Relaxed structures: HfTaAu

Films of HfTaAu with (100) faces were cut to different thicknesses. Each has the bulk's composition, and bare surfaces. The in-plane lattice was held at the bulk's, and all atoms relaxed.

HfTaAu (P4/nmm), relaxed in PBEsol:
{"group": "P4/nmm", "origin": 2, "cell": {"a": 3.431, "c": 9.379}, "sites": [["Au", "2c", 0.25, 0.25, 0.0844], ["Hf", "2c", 0.25, 0.25, 0.7604], ["Ta", "2c", 0.25, 0.25, 0.4242]]}

The (100) surface of HfTaAu (P4/nmm), 5.1 Å film, relaxed in r2SCAN:
9
Lattice="3.4657 0 0 0 9.4214 0 0 0 16.4314" pbc="T T F"
Au 1.733 8.571 6.492
Hf 1.733 2.306 6.612
Ta 1.733 5.459 6.792
Au 0 0.747 8.216
Ta 0 3.903 8.216
Hf 0 7.25 8.216
Ta 1.733 5.459 9.64
Hf 1.733 2.306 9.819
Au 1.733 8.571 9.94

The (100) surface of HfTaAu (P4/nmm), 5.1 Å film, relaxed in PBEsol:
9
Lattice="3.4313 0 0 0 9.3794 0 0 0 16.4314" pbc="T T F"
Au 1.716 8.544 6.514
Hf 1.716 2.296 6.615
Ta 1.716 5.435 6.79
Au 0 0.739 8.216
Ta 0 3.881 8.216
Hf 0 7.205 8.216
Ta 1.716 5.435 9.642
Hf 1.716 2.296 9.817
Au 1.716 8.544 9.917

The (100) surface of HfTaAu (P4/nmm), 6.9 Å film, relaxed in r2SCAN:
12
Lattice="3.4657 0 0 0 9.4214 0 0 0 18.1471" pbc="T T F"
Au 1.733 8.504 6.48
Hf 1.733 2.39 6.587
Ta 1.733 5.452 6.698
Au 0 0.79 8.057
Ta 0 3.976 8.231
Hf 0 7.248 8.201
Hf 1.733 2.174 9.946
Ta 1.733 5.446 9.916
Au 1.733 8.631 10.09
Ta 0 3.97 11.449
Hf 0 7.031 11.56
Au 0 0.917 11.667

The (100) surface of HfTaAu (P4/nmm), 6.9 Å film, relaxed in PBEsol:
12
Lattice="3.4313 0 0 0 9.3794 0 0 0 18.1471" pbc="T T F"
Au 1.716 8.49 6.498
Hf 1.716 2.394 6.602
Ta 1.716 5.441 6.701
Au 0 0.782 8.077
Ta 0 3.963 8.242
Hf 0 7.216 8.21
Hf 1.716 2.163 9.937
Ta 1.716 5.417 9.905
Au 1.716 8.597 10.07
Ta 0 3.938 11.446
Hf 0 6.985 11.545
Au 0 0.889 11.649

The (100) surface of HfTaAu (P4/nmm), 8.6 Å film, relaxed in r2SCAN:
15
Lattice="3.4657 0 0 0 9.4214 0 0 0 19.8628" pbc="T T F"
Au 1.733 8.45 6.474
Hf 1.733 2.404 6.596
Ta 1.733 5.43 6.778
Au 0 0.782 8.048
Ta 0 3.962 8.233
Hf 0 7.212 8.213
Hf 1.733 2.163 9.931
Ta 1.733 5.509 9.931
Au 1.733 8.685 9.931
Ta 0 3.962 11.629
Hf 0 7.212 11.65
Au 0 0.782 11.815
Ta 1.733 5.43 13.085
Hf 1.733 2.404 13.267
Au 1.733 8.45 13.389

The (100) surface of HfTaAu (P4/nmm), 8.6 Å film, relaxed in PBEsol:
15
Lattice="3.4313 0 0 0 9.3794 0 0 0 19.8628" pbc="T T F"
Au 1.716 8.445 6.503
Hf 1.716 2.389 6.61
Ta 1.716 5.406 6.801
Au 0 0.769 8.073
Ta 0 3.935 8.246
Hf 0 7.178 8.22
Hf 1.716 2.151 9.931
Ta 1.716 5.472 9.931
Au 1.716 8.645 9.931
Ta 0 3.935 11.616
Hf 0 7.178 11.643
Au 0 0.769 11.79
Ta 1.716 5.406 13.062
Hf 1.716 2.389 13.253
Au 1.716 8.445 13.36

The (100) surface of HfTaAu (P4/nmm), 10.3 Å film, relaxed in r2SCAN:
18
Lattice="3.4657 0 0 0 9.4214 0 0 0 21.5785" pbc="T T F"
Au 1.733 8.459 6.48
Hf 1.733 2.417 6.591
Ta 1.733 5.454 6.72
Au 0 0.793 8.043
Ta 0 3.982 8.22
Hf 0 7.205 8.205
Hf 1.733 2.197 9.909
Ta 1.733 5.459 9.927
Au 1.733 8.645 9.934
Au 0 0.777 11.645
Ta 0 3.963 11.652
Hf 0 7.225 11.669
Hf 1.733 2.217 13.374
Ta 1.733 5.44 13.359
Au 1.733 8.628 13.536
Ta 0 3.967 14.858
Hf 0 7.005 14.988
Au 0 0.962 15.098

The (100) surface of HfTaAu (P4/nmm), 10.3 Å film, relaxed in PBEsol:
18
Lattice="3.4313 0 0 0 9.3794 0 0 0 21.5785" pbc="T T F"
Au 1.716 8.454 6.514
Hf 1.716 2.407 6.61
Ta 1.716 5.436 6.749
Au 0 0.786 8.079
Ta 0 3.958 8.241
Hf 0 7.172 8.221
Hf 1.716 2.192 9.916
Ta 1.716 5.43 9.928
Au 1.716 8.615 9.932
Au 0 0.764 11.646
Ta 0 3.949 11.651
Hf 0 7.188 11.662
Ta 1.716 5.422 13.338
Hf 1.716 2.207 13.358
Au 1.716 8.593 13.499
Ta 0 3.943 14.83
Hf 0 6.973 14.969
Au 0 0.925 15.065
